Crystal record: Ca3PdAs4 (Immm)

Ca3PdAs4 was derived from Sr3PdAs4 (Immm) by replacing Sr by Ca.

Structure relaxed by r2SCAN in our DFT code. Relaxed separately: the hybrid HSE06 (our DFT code), PBEsol (our DFT code) and the machine-learned potential PET-OMAD-S.

Computing times, on virtual CPUs of a shared AMD EPYC server
Method | k-points | One run
r2SCAN (our DFT code) | 9×9×9 | 2.4 min on 1 CPU
PBEsol (our DFT code) | 9×9×9 | 91 s on 1 CPU
SCAN (VASP) | 9×9×9 | not given
HSE06 (our DFT code) | 7×7×7 | 73 s on 8 CPUs
PET-OMAD-S | n/a | under 1 s on 1 CPU
PBEsol+DMFT (w2dynamics) | 8×8×8 | not given
One run is the wall time to compute the 8-atom cell from scratch, at fixed geometry with those k-points, plus any analysis of its bands, orbitals and charges, which differs between methods. DMFT's k-points and times are for primitive cells, which can have fewer atoms, and one run covers its bands and all the iterations of its loop.

HSE06 tends to make a metal's bands too wide and its moments too large, so a GGA is often nearer to measurement. The density of states is a broadened average over interpolated bands, and can be 20% or more from the value at the Fermi level itself.

Property | Method and value
Formation energy (eV/atom) | r2SCAN gives −1.035, HSE06 gives −1.003, PBEsol gives −0.889, PET-OMAD-S gives −0.894
Volume per atom (Å³) | r2SCAN gives 24.20, HSE06 gives 24.41, PBEsol gives 23.51, PET-OMAD-S gives 23.56
Bulk modulus (GPa) | PBEsol gives 58, PET-OMAD-S gives 59
Density of states at E_F (states/eV per atom) | r2SCAN gives 0.27, HSE06 gives 0.14, PBEsol gives 0.27
Shear modulus (GPa) | PBEsol gives 26, PET-OMAD-S gives 17
Debye temperature from elasticity (K) | PBEsol gives 274, PET-OMAD-S gives 225
Highest phonon at Γ (cm⁻¹) | r2SCAN gives 253, HSE06 gives 265, PBEsol gives 254, PET-OMAD-S gives 269

It has no band gap in r2SCAN. It has none in HSE06 either. With 12×12×12 k-points in place of 9×9×9, r2SCAN gives a density of states at E_F of 0.24 states/eV per atom. Dynamical mean-field theory (PBEsol+DMFT in w2dynamics; U = 5.1 eV and J = 0.7 eV on Pd d; a static U of 2 eV on As p) describes the paramagnet at 600 K. Such results depend on U and J, and some true Mott insulators stay metals. The paramagnet is a Fermi liquid. It has a mass enhancement of 1.0 and no large unscreened d moment.

At 0 K, r2SCAN finds no imaginary vibration at the zone centre, though HSE06 finds a vibration that is very soft or unstable.

The crystal is orthorhombic, Immm (No. 71), with a = 4.463 Å, b = 5.749 Å, c = 15.092 Å. Its sites are As 8l (0, 0.286, 0.3764); Ca 2a (0, 0, 0), 4j (0, 1/2, 0.1910); Pd 2c (0, 0, 1/2).